Trigonal FeCo3Au3 from first principles

FeCo3Au3 was derived from FeCo3Ni3 (R3m; itself made from Ni by substitution) by replacing Ni by Au.

How was it computed?
The geometry is from PBEsol (VASP, 450 eV cutoff) under symmetry constraints. Single-point runs followed with r2SCAN (VASP). Values from the machine-learned potential MACE-MPA-0 follow a separate relaxation.

Computing times, on virtual CPUs of a shared Intel Xeon server
Method | k-points | One run
PBEsol (VASP) | 17×17×17 | not given
r2SCAN (VASP) | 17×17×17 | not given
MS-B86bl (VASP) | 17×17×17 | not given
MACE-MPA-0 | n/a | under 1 s on 1 CPU
PBEsol+DMFT (w2dynamics) | 14×14×14 | 33 min on 16 CPUs
One run is the wall time to compute the 7-atom cell from scratch, at fixed geometry with those k-points, plus any analysis of its bands, orbitals and charges, which differs between methods. DMFT's k-points and times are for primitive cells, which can have fewer atoms, and one run covers its bands and all the iterations of its loop.

A machine-learned potential finds that this structure, once disturbed, distorts and gains at least 9 meV per atom. The density of states is a broadened average over interpolated bands, and can be 20% or more from the value at the Fermi level itself. The spins were started parallel, and another order may lie lower.

What does the calculation predict?
Property | PBEsol | MACE-MPA-0 | r2SCAN
Formation energy (eV/atom) | 0.287 | 0.284 | n/a
Spin moment per atom (μB) | 1.13 | n/a | 1.24
Volume per atom (Å³) | 13.76 | 14.62 | n/a
Bulk modulus (GPa) | n/a | 152 | n/a
Density of states at E_F (states/eV per atom) | 1.19 | n/a | 0.66

It has no band gap in PBEsol, and the states at the Fermi level are mainly Co d. Dynamical mean-field theory (PBEsol+DMFT in w2dynamics; U = 7.3 eV and J = 0.88 eV on Co d; U = 6.6 eV and J = 0.82 eV on Fe d) describes the paramagnet at 600 K. Such results depend on U and J. The paramagnet is a bad metal, in which d electrons of Fe and Co scatter too strongly to form quasiparticles, so it has no mass enhancement. It has unscreened d moments of up to 2.4 μB.

What is known of its stability?
At 0 K, MACE-MPA-0 finds it unstable, with imaginary vibration in a supercell of 28 atoms (down to 68i cm⁻¹). In PBEsol it is unstable against its elements.

Where are the atoms?
data_FeCo3Au3
_symmetry_space_group_name_H-M 'R3m'
_symmetry_Int_Tables_number 160
_cell_length_a 2.742
_cell_length_b 2.742
_cell_length_c 44.396
_cell_angle_alpha 90
_cell_angle_beta 90
_cell_angle_gamma 120
loop_
_atom_site_label
_atom_site_fract_x
_atom_site_fract_y
_atom_site_fract_z
Fe1 0 0 0.8525
Co1 0 0 0.7153
Co2 0 0 0.1472
Co3 0 0 0.2849
Au1 0 0 0.0001
Au2 0 0 0.4305
Au3 0 0 0.5694